Relaxed structures: Sc4PdPt2Ga

A uniaxial stress strained Sc4PdPt2Ga along [0001]. Positive strain is tensile. Indices refer to the conventional cell of the ordered crystal (R-3m). On the cubic axes of the simpler crystal in which Ga and Pd aren't told apart, [0001] is of the type <111>. The atoms and the rest of the lattice relaxed, so that the only stress is the imposed one.

Sc4PdPt2Ga (R-3m), relaxed in r2SCAN+SOC:
{"group": "R-3m", "cell": {"a": 4.666, "c": 22.857}, "sites": [["Ga", "3b", 0, 0, 0.5], ["Pd", "3a", 0, 0, 0], ["Pt", "6c", 0, 0, 0.2473], ["Sc", "6c", 0, 0, 0.1229], ["Sc", "6c", 0, 0, 0.3733]]}

Sc4PdPt2Ga (R-3m), -1.5% uniaxial strain along [0001], relaxed in r2SCAN:
{"group": "R-3m", "cell": {"a": 4.69, "c": 22.541}, "sites": [["Ga", "3b", 0, 0, 0.5], ["Pd", "3a", 0, 0, 0], ["Pt", "6c", 0, 0, 0.247], ["Sc", "6c", 0, 0, 0.1228], ["Sc", "6c", 0, 0, 0.3731]]}

Sc4PdPt2Ga (R-3m), -1.5% uniaxial strain along [0001], relaxed in PBEsol:
{"group": "R-3m", "cell": {"a": 4.654, "c": 22.362}, "sites": [["Ga", "3b", 0, 0, 0.5], ["Pd", "3a", 0, 0, 0], ["Pt", "6c", 0, 0, 0.247], ["Sc", "6c", 0, 0, 0.1228], ["Sc", "6c", 0, 0, 0.373]]}

Sc4PdPt2Ga (R-3m), -1.5% uniaxial strain along [0001], relaxed in HSE06:
{"group": "R-3m", "cell": {"a": 4.697, "c": 22.56}, "sites": [["Ga", "3b", 0, 0, 0.5], ["Pd", "3a", 0, 0, 0], ["Pt", "6c", 0, 0, 0.2464], ["Sc", "6c", 0, 0, 0.1226], ["Sc", "6c", 0, 0, 0.373]]}

Sc4PdPt2Ga (R-3m), -0.75% uniaxial strain along [0001], relaxed in r2SCAN:
{"group": "R-3m", "cell": {"a": 4.679, "c": 22.713}, "sites": [["Ga", "3b", 0, 0, 0.5], ["Pd", "3a", 0, 0, 0], ["Pt", "6c", 0, 0, 0.2469], ["Sc", "6c", 0, 0, 0.1228], ["Sc", "6c", 0, 0, 0.3732]]}

Sc4PdPt2Ga (R-3m), -0.75% uniaxial strain along [0001], relaxed in PBEsol:
{"group": "R-3m", "cell": {"a": 4.643, "c": 22.532}, "sites": [["Ga", "3b", 0, 0, 0.5], ["Pd", "3a", 0, 0, 0], ["Pt", "6c", 0, 0, 0.247], ["Sc", "6c", 0, 0, 0.1228], ["Sc", "6c", 0, 0, 0.3731]]}

Sc4PdPt2Ga (R-3m), -0.75% uniaxial strain along [0001], relaxed in HSE06:
{"group": "R-3m", "cell": {"a": 4.686, "c": 22.732}, "sites": [["Ga", "3b", 0, 0, 0.5], ["Pd", "3a", 0, 0, 0], ["Pt", "6c", 0, 0, 0.2463], ["Sc", "6c", 0, 0, 0.1226], ["Sc", "6c", 0, 0, 0.3731]]}

Sc4PdPt2Ga (R-3m), +0.75% uniaxial strain along [0001], relaxed in r2SCAN:
{"group": "R-3m", "cell": {"a": 4.658, "c": 23.056}, "sites": [["Ga", "3b", 0, 0, 0.5], ["Pd", "3a", 0, 0, 0], ["Pt", "6c", 0, 0, 0.2469], ["Sc", "6c", 0, 0, 0.1228], ["Sc", "6c", 0, 0, 0.3734]]}

Sc4PdPt2Ga (R-3m), +0.75% uniaxial strain along [0001], relaxed in PBEsol:
{"group": "R-3m", "cell": {"a": 4.622, "c": 22.873}, "sites": [["Ga", "3b", 0, 0, 0.5], ["Pd", "3a", 0, 0, 0], ["Pt", "6c", 0, 0, 0.247], ["Sc", "6c", 0, 0, 0.1228], ["Sc", "6c", 0, 0, 0.3733]]}

Sc4PdPt2Ga (R-3m), +0.75% uniaxial strain along [0001], relaxed in HSE06:
{"group": "R-3m", "cell": {"a": 4.666, "c": 23.075}, "sites": [["Ga", "3b", 0, 0, 0.5], ["Pd", "3a", 0, 0, 0], ["Pt", "6c", 0, 0, 0.2461], ["Sc", "6c", 0, 0, 0.1226], ["Sc", "6c", 0, 0, 0.3734]]}

Sc4PdPt2Ga (R-3m), +1.5% uniaxial strain along [0001], relaxed in r2SCAN:
{"group": "R-3m", "cell": {"a": 4.648, "c": 23.228}, "sites": [["Ga", "3b", 0, 0, 0.5], ["Pd", "3a", 0, 0, 0], ["Pt", "6c", 0, 0, 0.2469], ["Sc", "6c", 0, 0, 0.1228], ["Sc", "6c", 0, 0, 0.3735]]}

Sc4PdPt2Ga (R-3m), +1.5% uniaxial strain along [0001], relaxed in PBEsol:
{"group": "R-3m", "cell": {"a": 4.612, "c": 23.043}, "sites": [["Ga", "3b", 0, 0, 0.5], ["Pd", "3a", 0, 0, 0], ["Pt", "6c", 0, 0, 0.247], ["Sc", "6c", 0, 0, 0.1228], ["Sc", "6c", 0, 0, 0.3734]]}

Sc4PdPt2Ga (R-3m), +1.5% uniaxial strain along [0001], relaxed in r2SCAN+SOC:
{"group": "R-3m", "cell": {"a": 4.645, "c": 23.2}, "sites": [["Ga", "3b", 0, 0, 0.5], ["Pd", "3a", 0, 0, 0], ["Pt", "6c", 0, 0, 0.2473], ["Sc", "6c", 0, 0, 0.1229], ["Sc", "6c", 0, 0, 0.3735]]}

Sc4PdPt2Ga (R-3m), +1.5% uniaxial strain along [0001], relaxed in HSE06:
{"group": "R-3m", "cell": {"a": 4.656, "c": 23.247}, "sites": [["Ga", "3b", 0, 0, 0.5], ["Pd", "3a", 0, 0, 0], ["Pt", "6c", 0, 0, 0.246], ["Sc", "6c", 0, 0, 0.1226], ["Sc", "6c", 0, 0, 0.3735]]}

Sc4PdPt2Ga (R-3m), +1.5% uniaxial strain along [0001], other dimensions held, relaxed in r2SCAN:
{"group": "R-3m", "cell": {"a": 4.668, "c": 23.228}, "sites": [["Ga", "3b", 0, 0, 0.5], ["Pd", "3a", 0, 0, 0], ["Pt", "6c", 0, 0, 0.2469], ["Sc", "6c", 0, 0, 0.1227], ["Sc", "6c", 0, 0, 0.3734]]}

Sc4PdPt2Ga (R-3m), +1.5% uniaxial strain along [0001], other dimensions held, relaxed in PBEsol:
{"group": "R-3m", "cell": {"a": 4.633, "c": 23.043}, "sites": [["Ga", "3b", 0, 0, 0.5], ["Pd", "3a", 0, 0, 0], ["Pt", "6c", 0, 0, 0.2469], ["Sc", "6c", 0, 0, 0.1227], ["Sc", "6c", 0, 0, 0.3733]]}

Sc4PdPt2Ga (R-3m), +1.5% uniaxial strain along [0001], other dimensions held, relaxed in HSE06:
{"group": "R-3m", "cell": {"a": 4.676, "c": 23.247}, "sites": [["Ga", "3b", 0, 0, 0.5], ["Pd", "3a", 0, 0, 0], ["Pt", "6c", 0, 0, 0.2459], ["Sc", "6c", 0, 0, 0.1225], ["Sc", "6c", 0, 0, 0.3734]]}
